Relaxed structures: GeSi2

In GeSi2, one Si atom in 36 (next to 4 Si) was replaced by B, P or As. All runs used one cell of 54 atoms, in which the atoms and the lattice relaxed.

B substituting for Si (next to 4 Si) in GeSi2 (P3m1), 1 in 36, relaxed in PBEsol:
{"group": "R3m", "cell": {"a": 11.613, "c": 28.4}, "sites": [["B", "3a", 0, 0, 0.0554], ["Ge", "9b", 0.1079, 0.2158, 0.1641], ["Ge", "9b", 0.1094, 0.5547, 0.1671], ["Ge", "9b", 0.1108, 0.5554, 0.4994], ["Ge", "9b", 0.2195, 0.1097, 0.9479], ["Ge", "9b", 0.2214, 0.4428, 0.2777], ["Ge", "9b", 0.2222, 0.4444, 0.945], ["Si", "3a", 0, 0, 0.1276], ["Si", "3a", 0, 0, 0.3897], ["Si", "3a", 0, 0, 0.4724], ["Si", "3a", 0, 0, 0.721], ["Si", "3a", 0, 0, 0.8036], ["Si", "9b", 0.1082, 0.5541, 0.2512], ["Si", "9b", 0.11, 0.2201, 0.2484], ["Si", "9b", 0.1104, 0.2208, 0.9168], ["Si", "9b", 0.1972, 0.0986, 0.0326], ["Si", "9b", 0.2214, 0.4428, 0.3621], ["Si", "9b", 0.222, 0.4441, 0.0295], ["Si", "18c", 0.0009, 0.3334, 0.1374], ["Si", "18c", 0.0055, 0.3373, 0.7217]]}

P substituting for Si (next to 4 Si) in GeSi2 (P3m1), 1 in 36, relaxed in PBEsol:
{"group": "R3m", "cell": {"a": 11.682, "c": 28.427}, "sites": [["Ge", "9b", 0.1106, 0.5553, 0.4983], ["Ge", "9b", 0.1106, 0.5553, 0.8334], ["Ge", "9b", 0.111, 0.2219, 0.4992], ["Ge", "9b", 0.2202, 0.1101, 0.6117], ["Ge", "9b", 0.2217, 0.4433, 0.9444], ["Ge", "9b", 0.2218, 0.1109, 0.9448], ["P", "3a", 0, 0, 0.7218], ["Si", "3a", 0, 0, 0.0562], ["Si", "3a", 0, 0, 0.1388], ["Si", "3a", 0, 0, 0.3883], ["Si", "3a", 0, 0, 0.4708], ["Si", "3a", 0, 0, 0.8036], ["Si", "9b", 0.1104, 0.5552, 0.9176], ["Si", "9b", 0.1104, 0.2208, 0.9161], ["Si", "9b", 0.1107, 0.5553, 0.25], ["Si", "9b", 0.2214, 0.1107, 0.0292], ["Si", "9b", 0.222, 0.444, 0.3629], ["Si", "9b", 0.2222, 0.1111, 0.362], ["Si", "18c", 0.0007, 0.3335, 0.1379], ["Si", "18c", 0.0011, 0.3339, 0.7223]]}

As substituting for Si (next to 4 Si) in GeSi2 (P3m1), 1 in 36, relaxed in PBEsol:
{"group": "R3m", "cell": {"a": 11.698, "c": 28.494}, "sites": [["As", "3a", 0, 0, 0.0552], ["Ge", "9b", 0.1094, 0.5547, 0.8325], ["Ge", "9b", 0.111, 0.222, 0.8327], ["Ge", "9b", 0.1111, 0.2222, 0.4996], ["Ge", "9b", 0.2215, 0.1108, 0.9444], ["Ge", "9b", 0.2219, 0.111, 0.2781], ["Ge", "9b", 0.222, 0.4441, 0.2781], ["Si", "3a", 0, 0, 0.14], ["Si", "3a", 0, 0, 0.3891], ["Si", "3a", 0, 0, 0.4714], ["Si", "3a", 0, 0, 0.7221], ["Si", "3a", 0, 0, 0.8045], ["Si", "9b", 0.1106, 0.5553, 0.5833], ["Si", "9b", 0.1109, 0.2217, 0.25], ["Si", "9b", 0.111, 0.2221, 0.5837], ["Si", "9b", 0.2184, 0.4367, 0.695], ["Si", "9b", 0.2217, 0.1108, 0.3624], ["Si", "9b", 0.2217, 0.1109, 0.6956], ["Si", "18c", 0.0005, 0.3323, 0.389], ["Si", "18c", 0.0006, 0.3335, 0.4712]]}
